Crystal record: Nb2Mo3 (I4/mmm)

Nb2Mo3 was derived from Nb2W3 (I4/mmm; itself made from W by substitution) by replacing W by Mo.

Method
We optimised the atoms and lattice with plane-wave r2SCAN in VASP, keeping the symmetry. For comparison we relaxed it with PBEsol (VASP) and the machine-learned potential PET-MAD-S 1.6.

Computing times, on virtual CPUs of a shared Intel Xeon server
Method | k-points | One run
r2SCAN (VASP) | 11×11×11 | 4.5 min on 1 CPU
PBEsol (VASP) | 11×11×11 | 2.1 min on 1 CPU
LAK (VASP) | 11×11×11 | 7.2 min on 1 CPU
PET-MAD-S 1.6 | n/a | under 1 s on 1 CPU
One run is the wall time to compute the 5-atom cell from scratch, at fixed geometry with those k-points, plus any analysis of its bands, orbitals and charges, which differs between methods.

The density of states is a broadened average over interpolated bands, and can be 20% or more from the value at the Fermi level itself.

Structure
The crystal is tetragonal (I4/mmm). Its primitive cell in extended XYZ format, in Å:
5
Lattice="-3.198 0 0 0 3.198 0 1.599 -1.599 -8.0651" pbc="T T T"
Nb -1.599 1.599 -3.171
Nb 0 0 -4.895
Mo 0 0 -1.561
Mo -1.599 1.599 -6.504
Mo -1.599 1.599 0

Stability
At 0 K, PET-MAD-S 1.6 finds no imaginary vibration in a supercell of 80 atoms.

Properties
Method | Formation energy (eV/atom) | Volume per atom (Å³) | Bulk modulus (GPa) | Density of states at E_F (states/eV per atom)
r2SCAN | −0.090 | 16.50 | n/a | 0.52
PBEsol | −0.088 | 16.10 | n/a | 0.53
PET-MAD-S 1.6 | −0.047 | 16.64 | 151 | n/a

It has no band gap in r2SCAN, and the states at the Fermi level are mainly Mo d and Nb d.